Relaxed structures: Cd3Hg2ZnS6

In Cd3Hg2ZnS6, one S atom in 18 (next to 4 Cd) was replaced by P, Cl or I. All runs used one cell of 36 atoms, in which the atoms and the lattice relaxed.

Cd3Hg2ZnS6 (P3m1), relaxed in r2SCAN+rVV10:
{"group": "P3m1", "cell": {"a": 4.081, "c": 20.176}, "sites": [["Cd", "1b", "1/3", "2/3", 0.661], ["Cd", "1c", "2/3", "1/3", 0.1749], ["Cd", "1c", "2/3", "1/3", 0.4911], ["Hg", "1b", "1/3", "2/3", 0.0028], ["Hg", "1c", "2/3", "1/3", 0.8306], ["S", "1b", "1/3", "2/3", 0.2186], ["S", "1b", "1/3", "2/3", 0.5358], ["S", "1b", "1/3", "2/3", 0.8773], ["S", "1c", "2/3", "1/3", 0.0497], ["S", "1c", "2/3", "1/3", 0.3655], ["S", "1c", "2/3", "1/3", 0.7049], ["Zn", "1b", "1/3", "2/3", 0.3338]]}

P substituting for S (next to 4 Cd) in Cd3Hg2ZnS6 (P3m1), 1 in 18, spin-polarized, relaxed in r2SCAN:
{"group": "P31m", "cell": {"a": 7.084, "c": 20.363}, "sites": [["Cd", "1a", 0, 0, 0.6589], ["Cd", "2b", "1/3", "2/3", 0.6599], ["Cd", "3c", 0, 0.3262, 0.4907], ["Cd", "3c", 0, 0.3325, 0.1755], ["Hg", "1a", 0, 0, 0.0003], ["Hg", "2b", "1/3", "2/3", 0.0043], ["Hg", "3c", 0, 0.3368, 0.8299], ["P", "1a", 0, 0, 0.5371], ["S", "1a", 0, 0, 0.2191], ["S", "1a", 0, 0, 0.8767], ["S", "2b", "1/3", "2/3", 0.2181], ["S", "2b", "1/3", "2/3", 0.535], ["S", "2b", "1/3", "2/3", 0.8794], ["S", "3c", 0, 0.3312, 0.0502], ["S", "3c", 0, 0.3345, 0.7063], ["S", "3c", 0, 0.3352, 0.3648], ["Zn", "1a", 0, 0, 0.3343], ["Zn", "2b", "1/3", "2/3", 0.3332]]}

P substituting for S (next to 4 Cd) in Cd3Hg2ZnS6 (P3m1), 1 in 18, spin-polarized, relaxed in PBEsol:
{"group": "P31m", "cell": {"a": 7.026, "c": 20.167}, "sites": [["Cd", "1a", 0, 0, 0.3413], ["Cd", "2b", "1/3", "2/3", 0.3402], ["Cd", "3c", 0, 0.6676, 0.8246], ["Cd", "3c", 0, 0.6734, 0.5089], ["Hg", "1a", 0, 0, 0.9991], ["Hg", "2b", "1/3", "2/3", 0.9959], ["Hg", "3c", 0, 0.6638, 0.1701], ["P", "1a", 0, 0, 0.4632], ["S", "1a", 0, 0, 0.1231], ["S", "1a", 0, 0, 0.781], ["S", "2b", "1/3", "2/3", 0.1208], ["S", "2b", "1/3", "2/3", 0.4651], ["S", "2b", "1/3", "2/3", 0.7822], ["S", "3c", 0, 0.6647, 0.6351], ["S", "3c", 0, 0.6658, 0.2938], ["S", "3c", 0, 0.6684, 0.9501], ["Zn", "1a", 0, 0, 0.665], ["Zn", "2b", "1/3", "2/3", 0.6663]]}

P substituting for S (next to 4 Cd) in Cd3Hg2ZnS6 (P3m1), 1 in 18, spin-polarized, relaxed in r2SCAN+rVV10:
{"group": "P31m", "cell": {"a": 7.041, "c": 20.301}, "sites": [["Cd", "1a", 0, 0, 0.341], ["Cd", "2b", "1/3", "2/3", 0.3404], ["Cd", "3c", 0, 0.6678, 0.8247], ["Cd", "3c", 0, 0.6739, 0.5095], ["Hg", "1a", 0, 0, 0.0005], ["Hg", "2b", "1/3", "2/3", 0.9957], ["Hg", "3c", 0, 0.6626, 0.1703], ["P", "1a", 0, 0, 0.4626], ["S", "1a", 0, 0, 0.1236], ["S", "1a", 0, 0, 0.7805], ["S", "2b", "1/3", "2/3", 0.1202], ["S", "2b", "1/3", "2/3", 0.465], ["S", "2b", "1/3", "2/3", 0.7818], ["S", "3c", 0, 0.6647, 0.6353], ["S", "3c", 0, 0.6654, 0.2935], ["S", "3c", 0, 0.6694, 0.9497], ["Zn", "1a", 0, 0, 0.6654], ["Zn", "2b", "1/3", "2/3", "2/3"]]}

Cl substituting for S (next to 4 Cd) in Cd3Hg2ZnS6 (P3m1), 1 in 18, relaxed in r2SCAN:
{"group": "P31m", "cell": {"a": 7.171, "c": 20.316}, "sites": [["Cd", "1a", 0, 0, 0.6768], ["Cd", "2b", "1/3", "2/3", 0.6645], ["Cd", "3c", 0, 0.3324, 0.1731], ["Cd", "3c", 0, 0.3584, 0.4867], ["Cl", "1a", 0, 0, 0.5343], ["Hg", "1a", 0, 0, 0.002], ["Hg", "2b", "1/3", "2/3", 0.005], ["Hg", "3c", 0, 0.3359, 0.8358], ["S", "1a", 0, 0, 0.2177], ["S", "1a", 0, 0, 0.8752], ["S", "2b", "1/3", "2/3", 0.2167], ["S", "2b", "1/3", "2/3", 0.5369], ["S", "2b", "1/3", "2/3", 0.8775], ["S", "3c", 0, 0.3318, 0.0487], ["S", "3c", 0, 0.3327, 0.3638], ["S", "3c", 0, 0.3367, 0.7048], ["Zn", "1a", 0, 0, 0.3316], ["Zn", "2b", "1/3", "2/3", 0.3303]]}

Cl substituting for S (next to 4 Cd) in Cd3Hg2ZnS6 (P3m1), 1 in 18, relaxed in PBEsol:
{"group": "P31m", "cell": {"a": 7.104, "c": 20.132}, "sites": [["Cd", "1a", 0, 0, 0.6756], ["Cd", "2b", "1/3", "2/3", 0.6642], ["Cd", "3c", 0, 0.3326, 0.1731], ["Cd", "3c", 0, 0.3575, 0.4867], ["Cl", "1a", 0, 0, 0.5347], ["Hg", "1a", 0, 0, 0.0027], ["Hg", "2b", "1/3", "2/3", 0.0046], ["Hg", "3c", 0, 0.3351, 0.8353], ["S", "1a", 0, 0, 0.2173], ["S", "1a", 0, 0, 0.8761], ["S", "2b", "1/3", "2/3", 0.2164], ["S", "2b", "1/3", "2/3", 0.5371], ["S", "2b", "1/3", "2/3", 0.8776], ["S", "3c", 0, 0.3323, 0.0485], ["S", "3c", 0, 0.3327, 0.3635], ["S", "3c", 0, 0.3367, 0.7054], ["Zn", "1a", 0, 0, 0.332], ["Zn", "2b", "1/3", "2/3", 0.3309]]}

Cl substituting for S (next to 4 Cd) in Cd3Hg2ZnS6 (P3m1), 1 in 18, relaxed in r2SCAN+rVV10:
{"group": "P31m", "cell": {"a": 7.128, "c": 20.226}, "sites": [["Cd", "1a", 0, 0, 0.3242], ["Cd", "2b", "1/3", "2/3", 0.3356], ["Cd", "3c", 0, 0.643, 0.5132], ["Cd", "3c", 0, 0.6676, 0.827], ["Cl", "1a", 0, 0, 0.4648], ["Hg", "1a", 0, 0, 0.9986], ["Hg", "2b", "1/3", "2/3", 0.9954], ["Hg", "3c", 0, 0.664, 0.1647], ["S", "1a", 0, 0, 0.1249], ["S", "1a", 0, 0, 0.7822], ["S", "2b", "1/3", "2/3", 0.1223], ["S", "2b", "1/3", "2/3", 0.4628], ["S", "2b", "1/3", "2/3", 0.7832], ["S", "3c", 0, 0.6633, 0.2949], ["S", "3c", 0, 0.6675, 0.6362], ["S", "3c", 0, 0.6684, 0.9513], ["Zn", "1a", 0, 0, 0.6681], ["Zn", "2b", "1/3", "2/3", 0.6693]]}

I substituting for S (next to 4 Cd) in Cd3Hg2ZnS6 (P3m1), 1 in 18, relaxed in r2SCAN:
{"group": "P31m", "cell": {"a": 7.205, "c": 20.424}, "sites": [["Cd", "1a", 0, 0, 0.6916], ["Cd", "2b", "1/3", "2/3", 0.6654], ["Cd", "3c", 0, 0.3304, 0.1717], ["Cd", "3c", 0, 0.3808, 0.4821], ["Hg", "1a", 0, 0, 0.9982], ["Hg", "2b", "1/3", "2/3", 0.0084], ["Hg", "3c", 0, 0.3417, 0.8387], ["I", "1a", 0, 0, 0.5383], ["S", "1a", 0, 0, 0.2173], ["S", "1a", 0, 0, 0.8725], ["S", "2b", "1/3", "2/3", 0.2137], ["S", "2b", "1/3", "2/3", 0.5369], ["S", "2b", "1/3", "2/3", 0.8805], ["S", "3c", 0, 0.3281, 0.048], ["S", "3c", 0, 0.3362, 0.3607], ["S", "3c", 0, 0.3418, 0.7078], ["Zn", "1a", 0, 0, 0.3306], ["Zn", "2b", "1/3", "2/3", 0.3265]]}

I substituting for S (next to 4 Cd) in Cd3Hg2ZnS6 (P3m1), 1 in 18, relaxed in PBEsol:
{"group": "P31m", "cell": {"a": 7.135, "c": 20.251}, "sites": [["Cd", "1a", 0, 0, 0.6889], ["Cd", "2b", "1/3", "2/3", 0.6651], ["Cd", "3c", 0, 0.3307, 0.1719], ["Cd", "3c", 0, 0.3796, 0.4821], ["Hg", "1a", 0, 0, 0], ["Hg", "2b", "1/3", "2/3", 0.0074], ["Hg", "3c", 0, 0.3398, 0.8378], ["I", "1a", 0, 0, 0.5383], ["S", "1a", 0, 0, 0.2171], ["S", "1a", 0, 0, 0.8743], ["S", "2b", "1/3", "2/3", 0.2136], ["S", "2b", "1/3", "2/3", 0.5372], ["S", "2b", "1/3", "2/3", 0.8803], ["S", "3c", 0, 0.3294, 0.048], ["S", "3c", 0, 0.3361, 0.3606], ["S", "3c", 0, 0.3415, 0.7082], ["Zn", "1a", 0, 0, 0.3312], ["Zn", "2b", "1/3", "2/3", 0.3272]]}

I substituting for S (next to 4 Cd) in Cd3Hg2ZnS6 (P3m1), 1 in 18, relaxed in r2SCAN+rVV10:
{"group": "P31m", "cell": {"a": 7.159, "c": 20.344}, "sites": [["Cd", "1a", 0, 0, 0.6931], ["Cd", "2b", "1/3", "2/3", 0.6647], ["Cd", "3c", 0, 0.3297, 0.1715], ["Cd", "3c", 0, 0.3792, 0.482], ["Hg", "1a", 0, 0, 0.995], ["Hg", "2b", "1/3", "2/3", 0.0096], ["Hg", "3c", 0, 0.3447, 0.8382], ["I", "1a", 0, 0, 0.5398], ["S", "1a", 0, 0, 0.2177], ["S", "1a", 0, 0, 0.8704], ["S", "2b", "1/3", "2/3", 0.2136], ["S", "2b", "1/3", "2/3", 0.537], ["S", "2b", "1/3", "2/3", 0.8817], ["S", "3c", 0, 0.3255, 0.0479], ["S", "3c", 0, 0.3358, 0.3606], ["S", "3c", 0, 0.343, 0.7081], ["Zn", "1a", 0, 0, 0.3311], ["Zn", "2b", "1/3", "2/3", 0.3266]]}
